Relaxed structures: Y4AsSb2Se

The Sb and As atoms of Y4AsSb2Se were arranged in different patterns on the sites that they share. All patterns used one cell of 16 atoms with 6 of these sites, and the atoms and the lattice relaxed.

Y4AsSb2Se (Imma), Imma order with 62% unlike pairs, relaxed in PBEsol:
{"group": "Imma", "cell": {"a": 8.393, "b": 11.854, "c": 8.383}, "sites": [["As", "4a", 0, 0, 0], ["Sb", "4b", 0, 0, 0.5], ["Sb", "4c", 0.25, 0.25, 0.25], ["Se", "4d", 0.25, 0.25, 0.75], ["Y", "4e", 0, 0.25, 0.5064], ["Y", "4e", 0, 0.25, 0.9947], ["Y", "8g", 0.25, 0.0031, 0.75]]}

Y4AsSb2Se (Cmmm), relaxed in r2SCAN:
{"group": "Cmmm", "cell": {"a": 8.523, "b": 12.043, "c": 4.254}, "sites": [["As", "2d", 0, 0, 0.5], ["Sb", "4e", 0.25, 0.25, 0], ["Se", "2c", 0, 0.5, 0.5], ["Y", "4g", 0.24, 0, 0], ["Y", "4j", 0, 0.2454, 0.5]]}

Y4AsSb2Se (Cmmm), relaxed in PBEsol:
{"group": "Cmmm", "cell": {"a": 8.407, "b": 11.882, "c": 4.198}, "sites": [["As", "2c", 0, 0.5, 0.5], ["Sb", "4e", 0.25, 0.25, 0], ["Se", "2d", 0, 0, 0.5], ["Y", "4g", 0.2413, 0.5, 0], ["Y", "4j", 0, 0.2539, 0.5]]}

Y4AsSb2Se (Imma), Imma order with 46% unlike pairs, relaxed in r2SCAN:
{"group": "Imma", "cell": {"a": 8.472, "b": 8.511, "c": 12.001}, "sites": [["As", "4c", 0.25, 0.25, 0.25], ["Sb", "4a", 0, 0, 0], ["Sb", "4d", 0.25, 0.25, 0.75], ["Se", "4b", 0, 0, 0.5], ["Y", "8h", 0, 0.0119, 0.2524], ["Y", "8i", 0.2456, 0.25, 0.4937]]}

Y4AsSb2Se (Imma), Imma order with 46% unlike pairs, relaxed in PBEsol:
{"group": "Imma", "cell": {"a": 8.356, "b": 8.399, "c": 11.84}, "sites": [["As", "4c", 0.25, 0.25, 0.25], ["Sb", "4b", 0, 0, 0.5], ["Sb", "4d", 0.25, 0.25, 0.75], ["Se", "4a", 0, 0, 0], ["Y", "8h", 0, 0.0124, 0.2469], ["Y", "8i", 0.2439, 0.25, 0.0065]]}
